Relaxed structures: Ru3Sb

Films of Ru3Sb with (111) faces were cut to different thicknesses. Each has the bulk's composition, and bare surfaces. The in-plane lattice was held at the bulk's, and all atoms relaxed.

The (111) surface of Ru3Sb (Pm-3m), 4.5 Å film, relaxed in PBEsol (VASP):
8
Lattice="5.5189 0 0 -2.7595 4.7795 0 0 0 15.2534" pbc="T T F"
Sb 2.759 1.593 6.243
Ru 0 1.632 6.656
Ru -1.346 3.963 6.656
Ru 1.346 3.963 6.656
Ru 1.413 0.816 8.597
Ru 4.105 0.816 8.597
Ru 2.759 3.147 8.597
Sb 0 3.186 9.01

The (111) surface of Ru3Sb (Pm-3m), 6.8 Å film, relaxed in PBEsol (VASP):
12
Lattice="5.5189 0 0 -2.7595 4.7795 0 0 0 17.5068" pbc="T T F"
Sb 2.759 1.593 6.425
Ru 0 1.564 6.628
Ru -1.405 3.998 6.628
Ru 1.405 3.998 6.628
Ru 1.38 0.797 8.753
Ru 4.139 0.797 8.753
Sb 0 3.186 8.753
Ru 2.759 3.186 8.753
Ru 2.759 0.029 10.879
Ru 1.405 2.375 10.879
Ru 4.114 2.375 10.879
Sb 0 0 11.082

The (111) surface of Ru3Sb (Pm-3m), 9.0 Å film, relaxed in PBEsol (VASP):
16
Lattice="5.5189 0 0 -2.7595 4.7795 0 0 0 19.7602" pbc="T T F"
Sb 2.759 1.593 6.336
Ru 0 1.601 6.621
Ru -1.373 3.979 6.621
Ru 1.373 3.979 6.621
Ru 1.422 0.821 8.67
Ru 4.097 0.821 8.67
Ru 2.759 3.138 8.67
Sb 0 3.186 8.907
Sb 0 0 10.854
Ru 2.759 0.048 11.09
Ru 1.422 2.366 11.09
Ru 4.097 2.366 11.09
Ru 0 1.586 13.139
Ru -1.386 3.987 13.139
Ru 1.386 3.987 13.139
Sb 2.759 1.593 13.424
